Relaxed structures: Sc5N4P

Biaxial strain was applied to Sc5N4P in the (001) plane. Positive strain is tensile. The atoms and the rest of the lattice relaxed, so that the only stress is the imposed one.

Sc5N4P (I4/m), +0.75% biaxial strain in the (001) plane, relaxed in PBE (VASP):
{"group": "I4/m", "cell": {"a": 7.443, "c": 4.742}, "sites": [["N", "8h", 0.1008, 0.3029, 0], ["P", "2b", 0, 0, 0.5], ["Sc", "2a", 0, 0, 0], ["Sc", "8h", 0.1132, 0.3202, 0.5]]}

Sc5N4P (I4/m), +1.5% biaxial strain in the (001) plane, relaxed in PBE (VASP):
{"group": "I4/m", "cell": {"a": 7.498, "c": 4.725}, "sites": [["N", "8h", 0.1004, 0.3032, 0], ["P", "2b", 0, 0, 0.5], ["Sc", "2a", 0, 0, 0], ["Sc", "8h", 0.1132, 0.3202, 0.5]]}

Sc5N4P (I4/m), +2.25% biaxial strain in the (001) plane, relaxed in PBE (VASP):
{"group": "I4/m", "cell": {"a": 7.554, "c": 4.708}, "sites": [["N", "8h", 0.0999, 0.3036, 0], ["P", "2b", 0, 0, 0.5], ["Sc", "2a", 0, 0, 0], ["Sc", "8h", 0.1131, 0.3203, 0.5]]}

Sc5N4P (I4/m), +2.25% biaxial strain in the (001) plane, other dimensions held, relaxed in PBE (VASP):
{"group": "I4/m", "cell": {"a": 7.554, "c": 4.761}, "sites": [["N", "8h", 0.0997, 0.3035, 0], ["P", "2b", 0, 0, 0.5], ["Sc", "2a", 0, 0, 0], ["Sc", "8h", 0.1131, 0.3206, 0.5]]}
